Relaxed structures: Pb2ZrTiO6

One point defect at a time was put into Pb2ZrTiO6: O vacancy (next to 2 Zr); O interstitial. The perfect cell has 30 atoms. Its lattice was held, and the atoms relaxed.

A neutral O interstitial in Pb2ZrTiO6 (Pmm2), 30-atom cell, relaxed in PBEsol (Quantum ESPRESSO):
31
Lattice="4.0077 0 4.2738 0 7.9335 0 -8.0153 0 4.2738" pbc="T T T"
O 0.025 6.734 0.922
Zr -1.797 7.801 1.795
Ti -1.913 3.864 1.922
O -2.206 2.054 2.13
O -0.004 0.649 2.308
O 0.027 3.856 2.313
O -2.042 5.81 2.336
O 2.025 5.816 2.406
Pb -3.848 1.764 3.849
Pb -3.904 5.846 3.752
Pb 0.077 5.573 3.929
O -5.783 0.103 4.104
O 1.888 0.249 4.126
O -2.086 0.067 4.168
Pb 0.118 1.859 4.167
O -2.008 3.976 4.307
O -6.284 4.089 4.279
O 2.134 3.978 4.41
Ti -6.12 3.872 6.02
Zr -6.204 7.838 6.034
Ti -1.921 3.904 6.085
O -5.783 2.065 6.249
Zr -1.984 7.907 6.191
O 0.058 7.867 6.322
O -2.153 2.053 6.373
O -0.062 4.042 6.378
O -4.062 4.057 6.398
O -2.088 5.845 6.501
O -4.074 7.757 6.527
Pb -4.021 5.72 7.714
Pb -4.135 1.918 7.958
